Relaxed structures: Nb5Se4

In Nb5Se4, one Nb atom in 15 (12-fold site) was replaced by Ce or Gd. All runs used one cell of 27 atoms, in which the atoms and the lattice relaxed.

Nb5Se4 (I4/m), relaxed in PBEsol (our DFT code):
{"group": "I4/m", "cell": {"a": 9.857, "c": 3.403}, "sites": [["Nb", "2a", 0, 0, 0], ["Nb", "8h", 0.1261, 0.8038, 0.5], ["Se", "8h", 0.0579, 0.2817, 0]]}

Ce substituting for Nb (12-fold site) in Nb5Se4 (I4/m), 1 in 15, relaxed in PBEsol (our DFT code):
{"group": "I4/m", "cell": {"a": 9.913, "c": 10.266}, "sites": [["Ce", "2a", 0, 0, 0], ["Nb", "4e", 0, 0, 0.3361], ["Nb", "8h", 0.1307, 0.8066, 0.5], ["Nb", "16i", 0.1356, 0.8066, 0.1676], ["Se", "8h", 0.055, 0.2913, 0], ["Se", "16i", 0.0548, 0.2803, 0.3337]]}

Ce substituting for Nb (12-fold site) in Nb5Se4 (I4/m), 1 in 15, relaxed in r2SCAN (VASP):
{"group": "I4/m", "cell": {"a": 10.016, "c": 10.397}, "sites": [["Ce", "2a", 0, 0, 0], ["Nb", "4e", 0, 0, 0.3358], ["Nb", "8h", 0.1324, 0.8076, 0.5], ["Nb", "16i", 0.1384, 0.8066, 0.1688], ["Se", "8h", 0.0557, 0.2895, 0], ["Se", "16i", 0.0543, 0.2795, 0.3338]]}

Ce substituting for Nb (12-fold site) in Nb5Se4 (I4/m), 1 in 15, relaxed in HSE06 (our DFT code):
{"group": "I4/m", "cell": {"a": 9.961, "c": 10.316}, "sites": [["Ce", "2a", 0, 0, 0], ["Nb", "4e", 0, 0, 0.3357], ["Nb", "8h", 0.1329, 0.8063, 0.5], ["Nb", "16i", 0.1385, 0.8054, 0.1692], ["Se", "8h", 0.0555, 0.2883, 0], ["Se", "16i", 0.0542, 0.2795, 0.3339]]}

Gd substituting for Nb (12-fold site) in Nb5Se4 (I4/m), 1 in 15, spin-polarized, relaxed in PBEsol (our DFT code):
{"group": "I4/m", "cell": {"a": 9.929, "c": 10.232}, "sites": [["Gd", "2a", 0, 0, 0], ["Nb", "4e", 0, 0, 0.3348], ["Nb", "8h", 0.1301, 0.8061, 0.5], ["Nb", "16i", 0.135, 0.8018, 0.1703], ["Se", "8h", 0.0562, 0.2845, 0], ["Se", "16i", 0.0544, 0.2806, 0.3333]]}

Gd substituting for Nb (12-fold site) in Nb5Se4 (I4/m), 1 in 15, spin-polarized, relaxed in r2SCAN (VASP):
{"group": "I4/m", "cell": {"a": 10.028, "c": 10.383}, "sites": [["Gd", "2a", 0, 0, 0], ["Nb", "4e", 0, 0, 0.3344], ["Nb", "8h", 0.133, 0.8079, 0.5], ["Nb", "16i", 0.1391, 0.802, 0.1724], ["Se", "8h", 0.0568, 0.2823, 0], ["Se", "16i", 0.053, 0.2802, 0.3335]]}

Gd substituting for Nb (12-fold site) in Nb5Se4 (I4/m), 1 in 15, spin-polarized, relaxed in HSE06 (our DFT code):
{"group": "I4/m", "cell": {"a": 9.976, "c": 10.306}, "sites": [["Gd", "2a", 0, 0, 0], ["Nb", "4e", 0, 0, 0.3343], ["Nb", "8h", 0.1342, 0.8067, 0.5], ["Nb", "16i", 0.1404, 0.8012, 0.1721], ["Se", "8h", 0.0562, 0.2827, 0], ["Se", "16i", 0.0526, 0.2796, 0.3334]]}
